Crystal record: Li2ZnSi (F-43m)

This crystal was modelled from Li2BeSi (F-43m) by replacing Be by Zn.

r2SCAN: meta-GGA DFT (VASP), gave the structure
G0W0@HSE06: many-body GW (VASP), at the r2SCAN geometry

Computing times, on virtual CPUs of a shared Intel Xeon server
Method | k-points | One run
r2SCAN (VASP) | 9×9×9 | not given
SCAN (GPAW) | 9×9×9 | not given
PBE0 (Quantum ESPRESSO) | 5×5×5 | 3.7 min on 6 CPUs
HSE06 (Quantum ESPRESSO) | 5×5×5 | 3.9 min on 6 CPUs
G0W0@HSE06 (VASP) | 4×4×4 | not given
evGW@r2SCAN (VASP) | 4×4×4 | not given
RPA@r2SCAN (VASP) | n/a | not given
One run is the wall time to compute the 4-atom cell from scratch, at fixed geometry with those k-points, plus any analysis of its bands, orbitals and charges, which differs between methods. The RPA's time for a cell covers about twenty starts of its program, on the primitive cell and several k-meshes, which count as one run.

The G0W0@HSE06 gap is rough, as its basis and k-mesh aren't fully converged. A mobility here is the drift mobility that phonons alone allow, with no impurities, defects or alloy disorder; a Hall mobility can be 0.6 to 2 times that. It is from the Boltzmann equation at the r2SCAN geometry, with bands fitted to a separate HSE06 run and spin–orbit coupling added. The phonons and couplings are PBEsol's, as the program for them takes no meta-GGA. The phonons are adjusted to match the speeds of sound and zone-centre vibrations of r2SCAN (VASP), and PBEsol's permittivity is lowered by a rule tuned to measured ones. In tests with r2SCAN the mobility was 0.7 to 1.2 times the highest measured one for the purest crystals (Si, Ge, GaAs and InP). Across 33 crystals this ratio was typically 1.3, as it was with PBEsol, and between 0.8 and 5 in four cases out of five. A change of under about 10% can be numerical.

The crystal is cubic (F-43m). Its primitive cell in extended XYZ format, in Å:
4
Lattice="0 3.0006 3.0006 3.0006 0 3.0006 3.0006 3.0006 0" pbc="T T T"
Li 0 0 0
Li 4.501 4.501 4.501
Zn 3.001 3.001 3.001
Si 1.5 1.5 1.5

Property | Method and value
Band gap (eV) | r2SCAN gives 0.49, G0W0@HSE06 gives 0.59
Formation energy (eV/atom) | r2SCAN gives −0.309
Volume per atom (Å³) | r2SCAN gives 13.51
Electron mobility at 300 K (mean over directions), in cm²/(V s) | r2SCAN gives 259

In r2SCAN the gap is indirect; the valence edge is mainly Si p; the conduction edge is mainly Si s, Zn d and Li s. evGW@r2SCAN tends to overestimate gaps. The self-consistent evGW@r2SCAN in the program VASP gives a band gap of 0.56 eV. PBE0 typically makes a semiconductor's gap 0.5 eV too wide. The hybrid PBE0 in the program Quantum ESPRESSO disagrees on the band gap, giving 1.15 eV. Local-orbital PBEsol in the program GPAW disagrees on the band gap, giving 0.12 eV.

A sample of this composition has been made, with a cell that fits P63/mmc (Feng et al., 2025).

At 0 K, r2SCAN finds no imaginary vibration at the zone centre. The RPA's numerical error is about 5 meV per atom in a crystal with a clear gap and 15 in one without, or at times three times that, so it doesn't resolve smaller differences. In RPA@r2SCAN (VASP), at the r2SCAN geometry, this crystal's formation energy from the elements is −0.268 eV/atom.